ScAgZn6 (Cmmm)

ScAgZn6 was modelled from TiAgZn6 (P4/mmm) by replacing Ti by Hf, then replacing Hf by Sc, then rearranging the Sc and Ag atoms into a pattern of space group Cmmm.

Structure relaxed by r2SCAN in the program VASP. Relaxed separately: PBEsol (VASP) and the machine-learned potential PET-OMat-S.

Computing times, on virtual CPUs of a shared AMD EPYC server
Method | k-points | One run
r2SCAN (VASP) | 6×5×6 | not given
r2SCAN (GPAW) | 6×5×6 | 39 min on 8 CPUs
PBEsol (VASP) | 6×5×6 | not given
PET-OMat-S | n/a | under 1 s on 1 CPU
One run is the wall time to compute the 24-atom cell from scratch, at fixed geometry with those k-points, plus any analysis of its bands, orbitals and charges, which differs between methods.

The density of states is a broadened average over interpolated bands, and can be 20% or more from the value at the Fermi level itself.

{"space_group": "Cmmm (No. 65)", "abc_angstrom": [5.702, 16.625, 7.988], "angles": [90, 90, 90], "sites": [["Sc", "4i", 0, 0.3227, 0], ["Ag", "2a", 0, 0, 0], ["Zn", "4i", 0, 0.1593, 0], ["Zn", "2b", 0, 0.5, 0], ["Zn", "4j", 0, 0.1658, 0.5], ["Zn", "2c", 0, 0.5, 0.5], ["Zn", "8m", 0.25, 0.25, 0.2611], ["Zn", "16r", 0.2582, 0.0825, 0.2494], ["Ag", "4j", 0, 0.3332, 0.5], ["Sc", "2d", 0, 0, 0.5]]}

Formation energy (eV/atom): r2SCAN gives −0.113, PBEsol gives −0.122, PET-OMat-S gives −0.128
Volume per atom (Å³): r2SCAN gives 15.78, PBEsol gives 15.42, PET-OMat-S gives 16.43
Bulk modulus (GPa): PET-OMat-S gives 71
Density of states within 0.4 eV of E_F (states/eV per atom): r2SCAN gives 0.40, PBEsol gives 0.42

It has no band gap in r2SCAN, and the states at the Fermi level are mainly Sc d and Zn p.

At 0 K, PET-OMat-S finds no imaginary vibration in a supercell of 48 atoms. In r2SCAN another ordering, of space group Cmmm, lies 44 meV/atom lower.